Relaxed structures: TaIrZn2

Films of TaIrZn2 with (100) faces were cut to different thicknesses. Each has the bulk's composition, and bare surfaces. The in-plane lattice was held at the bulk's, and all atoms relaxed.

TaIrZn2 (I-4m2), relaxed in r2SCAN:
{"group": "I-4m2", "cell": {"a": 4.231, "c": 6.598}, "sites": [["Ir", "2d", 0, 0.5, 0.75], ["Ta", "2a", 0, 0, 0], ["Zn", "2b", 0, 0, 0.5], ["Zn", "2c", 0, 0.5, 0.25]]}

TaIrZn2 (I-4m2), relaxed in PBEsol:
{"group": "I-4m2", "cell": {"a": 4.168, "c": 6.714}, "sites": [["Ir", "2d", 0, 0.5, 0.75], ["Ta", "2a", 0, 0, 0], ["Zn", "2b", 0, 0, 0.5], ["Zn", "2c", 0, 0.5, 0.25]]}

TaIrZn2 (I-4m2), relaxed in r2SCAN+D3(BJ)+SOC:
{"group": "I-4m2", "cell": {"a": 4.202, "c": 6.591}, "sites": [["Ir", "2d", 0, 0.5, 0.75], ["Ta", "2a", 0, 0, 0], ["Zn", "2b", 0, 0, 0.5], ["Zn", "2c", 0, 0.5, 0.25]]}

The (100) surface of TaIrZn2 (I-4m2), 4.2 Å film, relaxed in r2SCAN:
8
Lattice="6.598 0 0 0 4.2308 0 0 0 15.0837" pbc="T T F"
Zn 0.284 2.115 6.336
Zn 4.817 0 6.364
Ta 3.056 2.115 6.478
Ir 1.74 0 7.011
Ir 5.039 2.115 8.072
Ta 6.355 0 8.605
Zn 3.583 0 8.747
Zn 1.518 2.115 8.72

The (100) surface of TaIrZn2 (I-4m2), 4.2 Å film, relaxed in PBEsol:
8
Lattice="6.7139 0 0 0 4.1681 0 0 0 15.0837" pbc="T T F"
Zn 4.89 0 6.324
Zn 0.319 2.084 6.374
Ta 3.098 2.084 6.526
Ir 1.765 0 7.061
Ir 5.122 2.084 8.022
Ta 6.455 0 8.558
Zn 3.676 0 8.709
Zn 1.533 2.084 8.76

The (100) surface of TaIrZn2 (I-4m2), 4.2 Å film, relaxed in r2SCAN+D3(BJ)+SOC:
8
Lattice="6.5908 0 0 0 4.2018 0 0 0 15.0837" pbc="T T F"
Zn 0.275 2.101 6.337
Zn 4.827 0 6.368
Ta 3.054 2.101 6.462
Ir 1.73 0 7.005
Ir 5.025 2.101 8.079
Ta 6.35 0 8.622
Zn 3.571 0 8.747
Zn 1.532 2.101 8.716

The (100) surface of TaIrZn2 (I-4m2), 6.3 Å film, relaxed in r2SCAN:
12
Lattice="6.598 0 0 0 4.2308 0 0 0 17.1673" pbc="T T F"
Zn 5.079 0 6.032
Zn 0.039 2.115 6.345
Ta 3.257 2.115 6.628
Ir 1.651 0 6.747
Zn 3.426 0 8.584
Ta 6.434 0 8.584
Zn 1.465 2.115 8.584
Ir 4.912 2.115 8.584
Ir 1.651 0 10.421
Ta 3.257 2.115 10.539
Zn 0.039 2.115 10.822
Zn 5.079 0 11.135

The (100) surface of TaIrZn2 (I-4m2), 6.3 Å film, relaxed in PBEsol:
12
Lattice="6.7139 0 0 0 4.1681 0 0 0 17.1673" pbc="T T F"
Zn 5.124 0 6.127
Zn 0.061 2.084 6.401
Ta 3.294 2.084 6.65
Ir 1.709 0 6.825
Zn 3.53 0 8.584
Ta 6.523 0 8.584
Zn 1.497 2.084 8.584
Ir 5.002 2.084 8.584
Ir 1.709 0 10.342
Ta 3.294 2.084 10.518
Zn 0.061 2.084 10.766
Zn 5.124 0 11.04

The (100) surface of TaIrZn2 (I-4m2), 6.3 Å film, relaxed in r2SCAN+D3(BJ)+SOC:
12
Lattice="6.5908 0 0 0 4.2018 0 0 0 17.1673" pbc="T T F"
Zn 5.08 0 6.036
Zn 0.031 2.101 6.355
Ta 3.26 2.101 6.611
Ir 1.645 0 6.74
Zn 3.41 0 8.584
Ta 6.425 0 8.584
Zn 1.486 2.101 8.584
Ir 4.896 2.101 8.584
Ir 1.645 0 10.427
Ta 3.26 2.101 10.556
Zn 0.031 2.101 10.812
Zn 5.08 0 11.131

The (100) surface of TaIrZn2 (I-4m2), 8.3 Å film, relaxed in r2SCAN:
16
Lattice="6.598 0 0 0 4.2308 0 0 0 19.251" pbc="T T F"
Zn 4.9 0 6.334
Zn 0.156 2.115 6.368
Ta 3.172 2.115 6.499
Ir 1.717 0 6.694
Ir 4.928 2.115 8.447
Ta 6.55 0 8.499
Zn 1.649 2.115 8.646
Zn 3.319 0 8.671
Zn 4.948 0 10.605
Zn 0.02 2.115 10.58
Ir 1.629 0 10.804
Ta 3.251 2.115 10.752
Ir 5.016 2.115 12.557
Ta 6.471 0 12.752
Zn 3.455 0 12.883
Zn 1.601 2.115 12.917

The (100) surface of TaIrZn2 (I-4m2), 8.3 Å film, relaxed in PBEsol:
16
Lattice="6.7139 0 0 0 4.1681 0 0 0 19.251" pbc="T T F"
Zn 4.987 0 6.378
Zn 0.167 2.084 6.419
Ta 3.228 2.084 6.561
Ir 1.751 0 6.746
Ta 6.663 0 8.503
Ir 5.01 2.084 8.465
Zn 3.373 0 8.691
Zn 1.675 2.084 8.68
Zn 5.032 0 10.571
Zn 0.016 2.084 10.56
Ta 3.306 2.084 10.748
Ir 1.654 0 10.786
Ir 5.108 2.084 12.505
Ta 6.585 0 12.69
Zn 3.524 0 12.832
Zn 1.63 2.084 12.873

The (100) surface of TaIrZn2 (I-4m2), 8.3 Å film, relaxed in r2SCAN+D3(BJ)+SOC:
16
Lattice="6.5908 0 0 0 4.2018 0 0 0 19.251" pbc="T T F"
Zn 4.909 0 6.346
Zn 0.145 2.101 6.377
Ta 3.173 2.101 6.495
Ir 1.711 0 6.692
Ta 6.546 0 8.507
Ir 4.917 2.101 8.458
Zn 1.652 2.101 8.645
Zn 3.31 0 8.671
Zn 4.947 0 10.606
Zn 0.014 2.101 10.58
Ta 3.25 2.101 10.744
Ir 1.622 0 10.793
Ir 5.006 2.101 12.559
Ta 6.469 0 12.756
Zn 3.441 0 12.874
Zn 1.614 2.101 12.905

The (100) surface of TaIrZn2 (I-4m2), 10.4 Å film, relaxed in r2SCAN:
20
Lattice="6.598 0 0 0 4.2308 0 0 0 21.3347" pbc="T T F"
Zn 4.906 0 6.283
Zn 0.165 2.115 6.353
Ta 3.172 2.115 6.518
Ir 1.717 0 6.669
Ta 6.537 0 8.474
Ir 4.948 2.115 8.45
Zn 3.351 0 8.642
Zn 1.594 2.115 8.692
Ir 1.602 0 10.667
Zn 5.028 0 10.667
Ta 3.354 2.115 10.667
Zn 6.515 2.115 10.667
Zn 1.594 2.115 12.642
Zn 3.351 0 12.692
Ta 6.537 0 12.861
Ir 4.948 2.115 12.884
Ir 1.717 0 14.665
Ta 3.172 2.115 14.817
Zn 0.165 2.115 14.981
Zn 4.906 0 15.052

The (100) surface of TaIrZn2 (I-4m2), 10.4 Å film, relaxed in PBEsol:
20
Lattice="6.7139 0 0 0 4.1681 0 0 0 21.3347" pbc="T T F"
Zn 4.99 0 6.349
Zn 0.174 2.084 6.411
Ta 3.225 2.084 6.588
Ir 1.749 0 6.736
Ta 6.651 0 8.501
Ir 5.035 2.084 8.477
Zn 3.414 0 8.675
Zn 1.623 2.084 8.736
Ir 1.626 0 10.667
Zn 5.112 0 10.667
Ta 3.419 2.084 10.667
Zn 6.618 2.084 10.667
Zn 1.623 2.084 12.599
Zn 3.414 0 12.659
Ta 6.651 0 12.834
Ir 5.035 2.084 12.858
Ir 1.749 0 14.599
Ta 3.225 2.084 14.746
Zn 0.174 2.084 14.923
Zn 4.99 0 14.986

The (100) surface of TaIrZn2 (I-4m2), 10.4 Å film, relaxed in r2SCAN+D3(BJ)+SOC:
20
Lattice="6.5908 0 0 0 4.2018 0 0 0 21.3347" pbc="T T F"
Zn 4.925 0 6.285
Zn 0.148 2.101 6.361
Ta 3.176 2.101 6.525
Ir 1.708 0 6.672
Ta 6.53 0 8.487
Ir 4.936 2.101 8.471
Zn 3.342 0 8.641
Zn 1.598 2.101 8.693
Ir 1.601 0 10.667
Zn 5.018 0 10.667
Ta 3.347 2.101 10.667
Zn 6.512 2.101 10.667
Zn 1.598 2.101 12.642
Zn 3.342 0 12.694
Ta 6.53 0 12.848
Ir 4.936 2.101 12.864
Ir 1.708 0 14.663
Ta 3.176 2.101 14.81
Zn 0.148 2.101 14.973
Zn 4.925 0 15.05
